Relaxed structures: MgY3Pd2CuAl2

Films of MgY3Pd2CuAl2 with (110) faces were cut to different thicknesses. Each has the bulk's composition, and bare surfaces. Indices refer to the conventional cell of the ordered crystal (Amm2). On the hexagonal axes of the simpler crystal in which Mg and Al aren't told apart, (110) is of the type {10-12}. The in-plane lattice was held at the bulk's, and all atoms relaxed.

The (110) surface of MgY3Pd2CuAl2 (Amm2), 3.8 Å film, relaxed in r2SCAN:
18
Lattice="7.3181 0 0 0 13.0791 0 0 0 16.471" pbc="T T F"
Y 0.661 2.655 6.441
Y 3.053 5.506 6.679
Cu 0.035 5.484 7.017
Mg 4.824 0.357 7.405
Pd 6.695 10.982 7.549
Pd 3.126 2.796 7.736
Al 5.493 3.947 7.853
Y 0.766 8.284 8.003
Al 1.85 11.176 8.197
Al 5.509 6.603 8.274
Y 4.425 9.496 8.468
Al 1.834 0.753 8.618
Pd 6.785 1.905 8.735
Pd 3.036 6.797 8.922
Mg 1.165 4.344 9.066
Cu 3.694 12.295 9.455
Y 6.712 12.274 9.792
Y 4.32 2.046 10.03

The (110) surface of MgY3Pd2CuAl2 (Amm2), 3.8 Å film, relaxed in PBEsol:
18
Lattice="7.2339 0 0 0 12.9493 0 0 0 16.471" pbc="T T F"
Y 0.677 2.675 6.451
Y 3.023 5.498 6.714
Cu 0.046 5.46 7.07
Mg 4.802 0.359 7.367
Pd 6.57 10.864 7.501
Pd 3.103 2.787 7.744
Al 5.434 3.894 7.857
Y 0.729 8.218 7.991
Al 1.814 11.08 8.092
Al 5.431 6.523 8.379
Y 4.346 9.385 8.48
Al 1.817 0.76 8.614
Pd 6.72 1.866 8.727
Pd 2.953 6.739 8.97
Mg 1.185 4.295 9.104
Cu 3.663 12.143 9.401
Y 6.64 12.105 9.757
Y 4.294 1.978 10.02

The (110) surface of MgY3Pd2CuAl2 (Amm2), 5.7 Å film, relaxed in r2SCAN:
27
Lattice="7.3181 0 0 0 13.0791 0 0 0 18.3582" pbc="T T F"
Pd 6.799 10.711 6.717
Y 0.704 3.319 6.854
Al 1.961 11.066 7.101
Mg 4.666 12.667 7.123
Y 3.797 5.719 7.442
Cu 6.584 5.707 7.569
Y 0.663 8.28 7.835
Al 1.95 0.775 8.125
Pd 6.63 1.35 8.084
Y 4.475 9.463 8.261
Pd 2.993 3.19 8.651
Al 5.673 3.699 8.755
Mg 1.209 5.313 9.179
Cu 3.023 11.853 9.179
Y 7.1 11.853 9.179
Al 5.673 6.928 9.603
Pd 2.993 7.437 9.707
Y 4.475 1.164 10.097
Al 1.95 9.852 10.233
Pd 6.63 9.277 10.274
Y 0.663 2.347 10.523
Cu 6.584 4.92 10.79
Y 3.797 4.908 10.916
Mg 4.666 11.039 11.235
Al 1.961 12.64 11.257
Y 0.704 7.308 11.504
Pd 6.799 12.995 11.641

The (110) surface of MgY3Pd2CuAl2 (Amm2), 5.7 Å film, relaxed in PBEsol:
27
Lattice="7.2339 0 0 0 12.9493 0 0 0 18.3582" pbc="T T F"
Pd 6.704 10.583 6.742
Y 0.704 3.309 6.847
Al 1.941 10.96 7.098
Mg 4.647 12.544 7.116
Y 3.715 5.684 7.456
Cu 6.493 5.683 7.531
Y 0.671 8.201 7.865
Al 1.932 0.771 8.116
Pd 6.565 1.35 8.085
Y 4.436 9.36 8.27
Pd 2.953 3.165 8.636
Al 5.6 3.685 8.744
Mg 1.159 5.261 9.179
Cu 3.008 11.735 9.179
Y 7.024 11.735 9.179
Al 5.6 6.837 9.614
Pd 2.953 7.356 9.722
Y 4.436 1.162 10.088
Al 1.932 9.75 10.242
Pd 6.565 9.171 10.274
Y 0.671 2.32 10.494
Cu 6.493 4.838 10.827
Y 3.715 4.838 10.902
Mg 4.647 10.927 11.242
Al 1.941 12.511 11.26
Y 0.704 7.212 11.511
Pd 6.704 12.888 11.616

The (110) surface of MgY3Pd2CuAl2 (Amm2), 7.5 Å film, relaxed in r2SCAN:
36
Lattice="7.3181 0 0 0 13.0791 0 0 0 20.2454" pbc="T T F"
Y 0.681 3.277 6.684
Pd 6.833 10.808 6.93
Al 2.047 11.113 7.119
Mg 4.63 12.529 7.147
Y 3.729 5.761 7.411
Cu 6.556 5.77 7.45
Al 1.975 0.682 7.846
Pd 6.636 1.256 7.919
Y 0.707 8.417 8.126
Pd 2.991 3.143 8.295
Y 4.496 9.457 8.465
Al 5.682 3.714 8.572
Mg 1.075 5.27 9.096
Cu 2.869 11.913 9.394
Y 7.276 11.871 9.374
Al 5.713 6.752 9.627
Pd 2.961 7.34 9.678
Y 4.445 1.236 9.976
Y 0.786 2.238 10.269
Pd 6.62 9.214 10.568
Al 2.054 9.802 10.618
Cu 6.529 4.641 10.852
Y 3.617 4.682 10.871
Mg 4.734 11.283 11.15
Al 2.023 12.84 11.673
Y 0.837 7.096 11.78
Pd 6.65 0.332 11.951
Y 4.366 8.137 12.12
Pd 2.977 2.219 12.327
Al 5.634 2.792 12.4
Y 0.07 10.792 12.835
Cu 2.896 10.784 12.796
Mg 0.971 4.024 13.098
Al 5.706 5.44 13.126
Pd 3.174 5.745 13.316
Y 4.34 0.197 13.561

The (110) surface of MgY3Pd2CuAl2 (Amm2), 7.5 Å film, relaxed in PBEsol:
36
Lattice="7.2339 0 0 0 12.9493 0 0 0 20.2454" pbc="T T F"
Y 0.682 3.284 6.702
Pd 6.737 10.67 6.945
Al 2.017 10.99 7.117
Mg 4.602 12.419 7.149
Y 3.678 5.727 7.427
Cu 6.48 5.741 7.462
Al 1.948 0.703 7.86
Pd 6.568 1.269 7.93
Y 0.697 8.322 8.128
Pd 2.955 3.131 8.321
Y 4.447 9.354 8.457
Al 5.607 3.683 8.588
Mg 1.071 5.223 9.121
Cu 2.842 11.793 9.374
Y 7.191 11.757 9.368
Al 5.639 6.691 9.649
Pd 2.927 7.274 9.701
Y 4.394 1.218 9.97
Y 0.777 2.222 10.275
Pd 6.544 9.115 10.544
Al 2.022 9.698 10.596
Y 3.574 4.632 10.878
Cu 6.459 4.597 10.872
Mg 4.688 11.166 11.125
Al 1.99 12.706 11.657
Y 0.83 7.035 11.788
Pd 6.572 0.308 11.925
Y 4.314 8.068 12.117
Pd 2.951 2.171 12.315
Al 5.565 2.737 12.385
Cu 2.863 10.649 12.783
Y 0.061 10.662 12.818
Mg 0.985 3.97 13.096
Al 5.634 5.399 13.128
Pd 3.12 5.72 13.3
Y 4.299 0.156 13.543
